Computed properties of AlTlSb2 (I-42d)

This crystal was modelled from InGaBi2 (I-42d) by replacing Ga by Tl, then replacing In by Al, then replacing Bi by Sb.

How was it computed?
We optimised the atoms and lattice with plane-wave r2SCAN in our DFT code, keeping the symmetry. For comparison we relaxed it with the hybrid HSE06 (our DFT code), PBEsol (our DFT code) and r2SCAN+SOC (our DFT code).

Computing times, on virtual CPUs of a shared Intel Xeon server
Method | k-points | One run
r2SCAN (our DFT code) | 7×7×7 | 3.7 min on 1 CPU
PBEsol (our DFT code) | 7×7×7 | 2.2 min on 1 CPU
MS-B86bl (VASP) | 7×7×7 | not given
r2SCAN+SOC (our DFT code) | 7×7×7 | 2.3 min on 4 CPUs
HSE06 (our DFT code) | 7×7×7 | 1.9 min on 12 CPUs
HSE03 (our DFT code) | 7×7×7 | 1.9 min on 12 CPUs
One run is the wall time to compute the 8-atom cell from scratch, at fixed geometry with those k-points, plus any analysis of its bands, orbitals and charges, which differs between methods.

Where are the atoms?
Tetragonal, I-42d (No. 122), with a = 6.427 Å, c = 12.806 Å
Tl 4b (0, 0, 1/2)
Al 4a (0, 0, 0)
Sb 8d (1/4, 0.278, 0.3750)

Al has 4 Sb at 2.68 Å; Tl has 4 Sb at 2.89 Å.

What does the calculation predict?
Band gap (eV): r2SCAN gives 0.09, HSE06 gives 0.35, PBEsol gives 0.00, r2SCAN+SOC gives 0.00
Formation energy (eV/atom): r2SCAN gives −0.084, HSE06 gives −0.096, PBEsol gives 0.032, r2SCAN+SOC gives −0.092
Volume per atom (Å³): r2SCAN gives 33.06, HSE06 gives 32.81, PBEsol gives 32.60, r2SCAN+SOC gives 32.87
Bulk modulus (GPa): HSE06 gives 46, PBEsol gives 44
Harmonic-mean electron mass (m_e): HSE06 gives 0.022
Harmonic-mean hole mass (m_e): HSE06 gives 0.07
Shear modulus (GPa): HSE06 gives 26, PBEsol gives 22
Debye temperature from elasticity (K): HSE06 gives 214, PBEsol gives 197
Highest TO phonon at Γ (cm⁻¹): r2SCAN gives 306, HSE06 gives 311, PBEsol gives 304

The r2SCAN gap is so narrow that the bands may be crossed or inverted.

What is known of its stability?
At 0 K, r2SCAN finds no imaginary vibration at the zone centre.